Orthorhombic Co4HfTaSi4 from first principles

Co4HfTaSi4 was built from Co4HfZrSi4 (Cmmm; itself made from Co2ZrSi2 by substitution) by replacing Zr by Ta.

How was it computed?
The geometry is from PBE (VASP, 500 eV cutoff) under symmetry constraints. Single-point runs followed with r2SCAN (VASP). Values from the machine-learned potential PET-OMat-S follow a separate relaxation.

Computing times, on virtual CPUs of a shared server
Method | k-points | One run
PBE (VASP) | 7×7×6 | 2.9 min on 1 CPU
r2SCAN (VASP) | 7×7×6 | 3.9 min on 4 CPUs
PET-OMat-S | n/a | under 1 s on 1 CPU
One run is the wall time to compute the 10-atom cell from scratch, at fixed geometry with those k-points, plus any analysis of its bands, orbitals and charges, which differs between methods.

The density of states is a broadened average over interpolated bands, and can be 20% or more from the value at the Fermi level itself. The properties listed below are for a state with no moment on Co.

Where are the atoms?
{"space_group": "Cmmm (No. 65)", "abc_angstrom": [5.197, 9.659, 5.197], "angles": [90, 90, 90], "sites": [["Si", "4i", 0, 0.3798, 0], ["Si", "4j", 0, 0.1191, 0.5], ["Co", "8m", 0.25, 0.25, 0.2519], ["Ta", "2c", 0, 0.5, 0.5], ["Hf", "2a", 0, 0, 0]]}

What is known of its stability?
At 0 K, PET-OMat-S finds a vibration that is very soft or unstable.

What does the calculation predict?
Formation energy (eV/atom): PBE gives −0.628, PET-OMat-S gives −0.626
Volume per atom (Å³): PBE gives 13.04, PET-OMat-S gives 13.06
Bulk modulus (GPa): PET-OMat-S gives 194
Density of states at E_F (states/eV per atom): PBE gives 0.49, r2SCAN gives 0.42

It has no band gap in PBE, and the states at the Fermi level are mainly Co d.